Trigonal Mg2Ni3As from first principles

The starting structure is a calculated one, made by putting other elements into a structure from the Materials Project or the Crystallography Open Database and relaxing it with the learned potential PET-OMat.

r2SCAN: meta-GGA DFT (our DFT code), gave the structure
HSE06: hybrid DFT (our DFT code), relaxed for itself
PBEsol: plane-wave DFT (our DFT code), relaxed for itself

Computing times, on virtual CPUs of a shared AMD EPYC server
Method | k-points | One run
r2SCAN (our DFT code) | 10×10×10 | 51 s on 1 CPU
r2SCAN (VASP) | 10×10×10 | not given
PBEsol (our DFT code) | 10×10×10 | 31 s on 1 CPU
MS-PBEl (VASP) | 10×10×10 | not given
r2SCAN (our DFT code, second run) | 10×10×10 | 36 s on 1 CPU
HSE06 (our DFT code) | 8×8×8 | 40 s on 6 CPUs
RPA@r2SCAN (VASP) | n/a | not given
PBEsol+DMFT (w2dynamics) | 12×12×12 | not given
One run is the wall time to compute the 6-atom cell from scratch, at fixed geometry with those k-points, plus any analysis of its bands, orbitals and charges, which differs between methods. The RPA's time for a cell covers about twenty starts of its program, on the primitive cell and several k-meshes, which count as one run. DMFT's k-points and times are for primitive cells, which can have fewer atoms, and one run covers its bands and all the iterations of its loop.

The properties listed below are for a state with no moment on Ni. HSE06 tends to make a metal's bands too wide and its moments too large, so a GGA is often nearer to measurement. The density of states is a broadened average over interpolated bands, and can be 20% or more from the value at the Fermi level itself.

The crystal is trigonal (R-3m). Its primitive cell in POSCAR format:
Mg2Ni3As
1.0
2.4969 1.4416 3.7293
-2.4969 1.4416 3.7293
0 -2.8832 3.7293
Mg Ni As
2 3 1
Direct
0.3752 0.3752 0.3752
0.6248 0.6248 0.6248
0 0 0.5
0.5 0 0
0 0.5 0
0 0 0

Property | r2SCAN | HSE06 | PBEsol
Formation energy (eV/atom) | −0.369 | −0.430 | −0.397
Volume per atom (Å³) | 13.42 | 13.49 | 13.33
Bulk modulus (GPa) | n/a | n/a | 132
Density of states at E_F (states/eV per atom) | 0.51 | 0.39 | 0.53
Shear modulus (GPa) | n/a | n/a | 70
Debye temperature from elasticity (K) | n/a | n/a | 468

It has no band gap in r2SCAN. It has none in HSE06 either. The machine-learned potential SevenNet-0 disagrees on the shear modulus, giving 43 GPa. Dynamical mean-field theory (PBEsol+DMFT in w2dynamics; U = 8.5 eV and J = 0.93 eV on Ni d; a static U of 2 eV on As p) describes the paramagnet at 600 K. Such results depend on U and J, and some true Mott insulators stay metals. The paramagnet is a Fermi liquid. It has a mass enhancement of 1.2 and no large unscreened d moment.

A sample of this composition has been made, with a cell that fits Fd-3m (Keimes et al., 1992).

At 0 K, r2SCAN finds no imaginary vibration at the zone centre. The RPA's numerical error is about 5 meV per atom in a crystal with a clear gap and 15 in one without, or at times three times that, so it doesn't resolve smaller differences. Its formation energies count from magnetic elements whose own energies can be 0.1 to 0.2 eV per atom off. In RPA@r2SCAN (VASP), at the r2SCAN geometry, this crystal's formation energy from the elements is −0.379 eV/atom.